Computed properties of Cs4Cd3PbBr12 (Im-3m)

Cs4Cd3PbBr12 was derived from CsPbBr3 (Pm-3m) by replacing 75% of the Pb by Cd in an ordered pattern.

VASP relaxed the cell in r2SCAN, with PBE PAW potentials (Br, Cd, Cs_sv, Pb_d), a 450 eV cutoff, Gaussian smearing of 0.02 eV. That geometry also served for the hybrid HSE06@PBE (GPAW). A copy was also relaxed with PBEsol (VASP) and the machine-learned potential PET-OMat-S.

Computing times, on virtual CPUs of a shared Intel Xeon server
Method | k-points | One run
r2SCAN (VASP) | 3×3×3 | not given
r2SCAN (GPAW) | 3×3×3 | 23 min on 6 CPUs
PBEsol (VASP) | 3×3×3 | not given
HSE06@PBE (GPAW) | 2×2×2 | 2.6 min on 8 CPUs
PET-OMat-S | n/a | under 1 s on 1 CPU
One run is the wall time to compute the 20-atom cell from scratch, at fixed geometry with those k-points, plus any analysis of its bands, orbitals and charges, which differs between methods.

Spin-orbit coupling is left out of the properties listed below, though the crystal holds Pb. The formation energy's elemental references include the Br2 molecule.

{"space_group": "Im-3m (No. 229)", "abc_angstrom": [11.277, 11.277, 11.277], "angles": [90, 90, 90], "sites": [["Br", "12d", 0, 0.25, 0.5], ["Br", "12e", 0, 0, 0.2601], ["Cs", "8c", 0.25, 0.25, 0.25], ["Cd", "6b", 0, 0, 0.5], ["Pb", "2a", 0, 0, 0]]}

Cd has 6 Br at 2.71 to 2.82 Å; Pb has 6 Br at 2.93 Å.

At 0 K, PET-OMat-S finds a vibration that is very soft or unstable.

Band gap (eV): r2SCAN gives 2.40, HSE06@PBE gives 2.66, PBEsol gives 1.80
Formation energy (eV/atom): r2SCAN gives −1.589, PBEsol gives −1.386, PET-OMat-S gives −1.395
Volume per atom (Å³): r2SCAN gives 35.85, PBEsol gives 34.69, PET-OMat-S gives 37.35
Bulk modulus (GPa): PET-OMat-S gives 22
Harmonic-mean electron mass (m_e): r2SCAN gives 0.535, PBEsol gives 0.476
Harmonic-mean hole mass (m_e): r2SCAN gives 0.55, PBEsol gives 0.50

In r2SCAN the gap is indirect; the valence edge is mainly Br p.